Relaxed structures: TlBr2I

In TlBr2I, one I atom in 8 was replaced by S, Cl or Te. All runs used one cell of 32 atoms, in which the atoms and the lattice relaxed.

TlBr2I (P63/mmc), relaxed in r2SCAN (our DFT code):
{"group": "P6_3/mmc", "cell": {"a": 5.244, "c": 16.688}, "sites": [["Br", "4f", "1/3", "2/3", 0.5867], ["I", "2d", "1/3", "2/3", 0.75], ["Tl", "2a", 0, 0, 0]]}

TlBr2I (P63/mmc), relaxed in LDA (CP2K):
{"group": "P6_3/mmc", "cell": {"a": 5.048, "c": 16.46}, "sites": [["Br", "4f", "1/3", "2/3", 0.0846], ["I", "2c", "1/3", "2/3", 0.25], ["Tl", "2a", 0, 0, 0]]}

S substituting for I in TlBr2I (P63/mmc), 1 in 8, spin-polarized, relaxed in r2SCAN (our DFT code):
{"group": "P-6m2", "cell": {"a": 10.377, "c": 16.274}, "sites": [["Br", "2g", 0, 0, 0.1496], ["Br", "2i", "2/3", "1/3", 0.3323], ["Br", "6n", 0.0479, 0.524, 0.1675], ["Br", "6n", 0.1483, 0.2966, 0.3327], ["I", "1f", "2/3", "1/3", 0.5], ["I", "3j", 0.0452, 0.5226, 0], ["I", "3k", 0.1489, 0.2978, 0.5], ["S", "1a", 0, 0, 0], ["Tl", "2h", "1/3", "2/3", 0.2971], ["Tl", "6n", 0.339, 0.1695, 0.2297]]}

S substituting for I in TlBr2I (P63/mmc), 1 in 8, spin-polarized, relaxed in PBEsol (VASP):
{"group": "P-6m2", "cell": {"a": 10.24, "c": 16.094}, "sites": [["Br", "2g", 0, 0, 0.1503], ["Br", "2i", "2/3", "1/3", 0.3317], ["Br", "6n", 0.0426, 0.5213, 0.168], ["Br", "6n", 0.1499, 0.2999, 0.3321], ["I", "1f", "2/3", "1/3", 0.5], ["I", "3j", 0.0425, 0.5212, 0], ["I", "3k", 0.1498, 0.2995, 0.5], ["S", "1a", 0, 0, 0], ["Tl", "2h", "1/3", "2/3", 0.2912], ["Tl", "6n", 0.3371, 0.1686, 0.232]]}

S substituting for I in TlBr2I (P63/mmc), 1 in 8, spin-polarized, relaxed in LDA (our DFT code):
{"group": "P-6m2", "cell": {"a": 9.78, "c": 15.875}, "sites": [["Br", "2g", 0, 0, 0.151], ["Br", "2i", "2/3", "1/3", 0.3308], ["Br", "6n", 0.0624, 0.5312, 0.1694], ["Br", "6n", 0.1444, 0.2889, 0.3308], ["I", "1f", "2/3", "1/3", 0.5], ["I", "3j", 0.0543, 0.5272, 0], ["I", "3k", 0.1456, 0.2912, 0.5], ["S", "1a", 0, 0, 0], ["Tl", "2h", "1/3", "2/3", 0.3086], ["Tl", "6n", 0.3443, 0.1721, 0.2238]]}

Cl substituting for I in TlBr2I (P63/mmc), 1 in 8, relaxed in r2SCAN (our DFT code):
{"group": "P-6m2", "cell": {"a": 10.41, "c": 16.217}, "sites": [["Br", "2g", 0, 0, 0.1503], ["Br", "2i", "2/3", "1/3", 0.3317], ["Br", "6n", 0.0486, 0.5243, 0.1681], ["Br", "6n", 0.148, 0.296, 0.3321], ["Cl", "1a", 0, 0, 0], ["I", "1f", "2/3", "1/3", 0.5], ["I", "3j", 0.0461, 0.523, 0], ["I", "3k", 0.1485, 0.2971, 0.5], ["Tl", "2h", "1/3", "2/3", 0.2978], ["Tl", "6n", 0.3402, 0.1701, 0.2294]]}

Cl substituting for I in TlBr2I (P63/mmc), 1 in 8, relaxed in PBEsol (VASP):
{"group": "P-6m2", "cell": {"a": 10.283, "c": 16.023}, "sites": [["Br", "2g", 0, 0, 0.1512], ["Br", "2i", "2/3", "1/3", 0.331], ["Br", "6n", 0.0434, 0.5217, 0.1688], ["Br", "6n", 0.1497, 0.2994, 0.3313], ["Cl", "1a", 0, 0, 0], ["I", "1f", "2/3", "1/3", 0.5], ["I", "3j", 0.0434, 0.5217, 0], ["I", "3k", 0.1495, 0.299, 0.5], ["Tl", "2h", "1/3", "2/3", 0.2921], ["Tl", "6n", 0.3389, 0.1694, 0.2319]]}

Cl substituting for I in TlBr2I (P63/mmc), 1 in 8, relaxed in LDA (our DFT code):
{"group": "P-6m2", "cell": {"a": 9.845, "c": 15.757}, "sites": [["Br", "2g", 0, 0, 0.1522], ["Br", "2i", "2/3", "1/3", 0.3296], ["Br", "6n", 0.063, 0.5315, 0.1707], ["Br", "6n", 0.1445, 0.289, 0.3293], ["Cl", "1a", 0, 0, 0], ["I", "1f", "2/3", "1/3", 0.5], ["I", "3j", 0.0558, 0.5279, 0], ["I", "3k", 0.1453, 0.2906, 0.5], ["Tl", "2h", "1/3", "2/3", 0.3101], ["Tl", "6n", 0.3463, 0.1731, 0.2232]]}

Te substituting for I in TlBr2I (P63/mmc), 1 in 8, spin-polarized, relaxed in r2SCAN (our DFT code):
{"group": "P-6m2", "cell": {"a": 10.356, "c": 16.583}, "sites": [["Br", "2g", 0, 0, 0.1653], ["Br", "2i", "2/3", "1/3", 0.3364], ["Br", "6n", 0.1885, 0.3771, 0.3354], ["Br", "6n", 0.5163, 0.0327, 0.1643], ["I", "1f", "2/3", "1/3", 0.5], ["I", "3j", 0.5154, 0.0308, 0], ["I", "3k", 0.1874, 0.3748, 0.5], ["Te", "1a", 0, 0, 0], ["Tl", "2h", "1/3", "2/3", 0.2103], ["Tl", "6n", 0.3237, 0.1618, 0.265]]}

Te substituting for I in TlBr2I (P63/mmc), 1 in 8, spin-polarized, relaxed in PBEsol (VASP):
{"group": "P-6m2", "cell": {"a": 10.236, "c": 16.608}, "sites": [["Br", "2g", 0, 0, 0.1638], ["Br", "2i", "2/3", "1/3", 0.3373], ["Br", "6n", 0.1716, 0.3432, 0.3372], ["Br", "6n", 0.5044, 0.0088, 0.1628], ["I", "1f", "2/3", "1/3", 0.5], ["I", "3j", 0.5043, 0.0086, 0], ["I", "3k", 0.1716, 0.3433, 0.5], ["Te", "1a", 0, 0, 0], ["Tl", "2h", "1/3", "2/3", 0.2415], ["Tl", "6n", 0.3304, 0.1652, 0.2531]]}

Te substituting for I in TlBr2I (P63/mmc), 1 in 8, spin-polarized, relaxed in LDA (our DFT code):
{"group": "P-6m2", "cell": {"a": 9.697, "c": 16.343}, "sites": [["Br", "2g", 0, 0, 0.1647], ["Br", "2i", "2/3", "1/3", 0.3365], ["Br", "6n", 0.196, 0.392, 0.3353], ["Br", "6n", 0.5213, 0.0426, 0.1646], ["I", "1f", "2/3", "1/3", 0.5], ["I", "3j", 0.5192, 0.0384, 0], ["I", "3k", 0.1921, 0.3841, 0.5], ["Te", "1a", 0, 0, 0], ["Tl", "2h", "1/3", "2/3", 0.201], ["Tl", "6n", 0.3169, 0.1584, 0.2691]]}
